Computed properties of Ga4Al4Sb7As (R3m)

Ga4Al4Sb7As was built from GaAlSb2 (R3m; itself made from AlSb by substitution) by replacing 12.5% of the Sb by As in an ordered pattern.

PBEsol: plane-wave DFT (VASP), gave the structure
HSE06@PBE: hybrid DFT (GPAW), at the PBEsol geometry
PET-MAD-S 1.6: machine-learned potential, relaxed for itself

Computing times, on virtual CPUs of a shared server
Method | k-points | One run
PBEsol (VASP) | 3×3×3 | not given
HSE06@PBE (GPAW) | 2×2×2 | 2.9 min on 4 CPUs
PET-MAD-S 1.6 | n/a | under 1 s on 1 CPU
One run is the wall time to compute the 16-atom cell from scratch, at fixed geometry with those k-points, plus any analysis of its bands, orbitals and charges, which differs between methods.

Property | Method and value
Band gap (eV) | PBEsol gives 0.14, HSE06@PBE gives 0.78
Formation energy (eV/atom) | PBEsol gives −0.126, PET-MAD-S 1.6 gives −0.275
Volume per atom (Å³) | PBEsol gives 28.12, PET-MAD-S 1.6 gives 28.36
Bulk modulus (GPa) | PET-MAD-S 1.6 gives 52

The PBEsol gap is so narrow that the bands may be crossed or inverted.

At 0 K, PET-MAD-S 1.6 finds no imaginary vibration at the zone centre. Its PBEsol energy of mixing from GaAlSb2 and GaAlAs2 in the R3m structure is +9 meV/atom.

The crystal is trigonal (R3m). Its primitive cell in POSCAR format:
Ga4Al4Sb7As
1.0
4.3002 -2.4827 7.0244
4.3002 2.4827 -7.0244
0 4.9654 7.0244
Al Ga As Sb
4 4 1 7
Direct
0.9946 0.4836 0.4946
0.9946 0.0054 0.0164
0.5005 0.4995 0.0005
0.5164 0.0054 0.4946
0.9961 0.0039 0.4961
0.9992 0.5002 0.9998
0.4998 0.0008 0.9998
0.4998 0.5002 0.4992
0.8757 0.1243 0.3757
0.8763 0.6257 0.8743
0.3743 0.1237 0.8743
0.3743 0.6257 0.3763
0.8745 0.6249 0.3745
0.8745 0.1255 0.8751
0.3746 0.6254 0.8746
0.3751 0.1255 0.3745